Relaxed structures: Cu3N

In Cu3N, one N atom in 8 was replaced by C, P or As. All runs used one cell of 32 atoms, in which the atoms and the lattice relaxed.

Cu3N (Pm-3m), relaxed in PBEsol (VASP):
{"group": "Pm-3m", "cell": {"a": 3.773}, "sites": [["Cu", "3d", 0, 0, 0.5], ["N", "1a", 0, 0, 0]]}

C substituting for N in Cu3N (Pm-3m), 1 in 8, relaxed in PBEsol (VASP):
{"group": "Pm-3m", "cell": {"a": 7.548}, "sites": [["C", "1a", 0, 0, 0], ["Cu", "6e", 0, 0, 0.249], ["Cu", "6f", 0.2498, 0.5, 0.5], ["Cu", "12h", 0, 0.2497, 0.5], ["N", "1b", 0.5, 0.5, 0.5], ["N", "3c", 0, 0.5, 0.5], ["N", "3d", 0, 0, 0.5]]}

P substituting for N in Cu3N (Pm-3m), 1 in 8, relaxed in PBEsol (VASP):
{"group": "R3", "cell": {"a": 11.119, "c": 12.224}, "sites": [["Cu", "9b", 0.0757, 0.1523, 0.9309], ["Cu", "9b", 0.0761, 0.6762, 0.9159], ["Cu", "9b", 0.0765, 0.3999, 0.9159], ["Cu", "9b", 0.0818, 0.9182, 0.4044], ["Cu", "9b", 0.1006, 0.4233, 0.417], ["Cu", "9b", 0.1011, 0.678, 0.4173], ["Cu", "9b", 0.1698, 0.0849, 0.5717], ["Cu", "9b", 0.2209, 0.7779, 0.728], ["N", "3a", 0, 0, 0.4921], ["N", "9b", 0.0034, 0.5015, 0.9883], ["N", "9b", 0.0287, 0.5145, 0.5041], ["P", "3a", 0, 0, 0.0716]]}

As substituting for N in Cu3N (Pm-3m), 1 in 8, relaxed in PBEsol (VASP):
{"group": "R3m", "cell": {"a": 11.136, "c": 12.075}, "sites": [["As", "3a", 0, 0, 0.0832], ["Cu", "9b", 0.0766, 0.1531, 0.9261], ["Cu", "9b", 0.0802, 0.1604, 0.4119], ["Cu", "9b", 0.1726, 0.0863, 0.5798], ["Cu", "9b", 0.2139, 0.4278, 0.704], ["Cu", "18c", 0.0809, 0.4032, 0.9211], ["Cu", "18c", 0.0987, 0.4172, 0.4258], ["N", "3a", 0, 0, 0.5039], ["N", "9b", 0.0077, 0.5039, 0.9943], ["N", "9b", 0.0198, 0.5099, 0.5026]]}
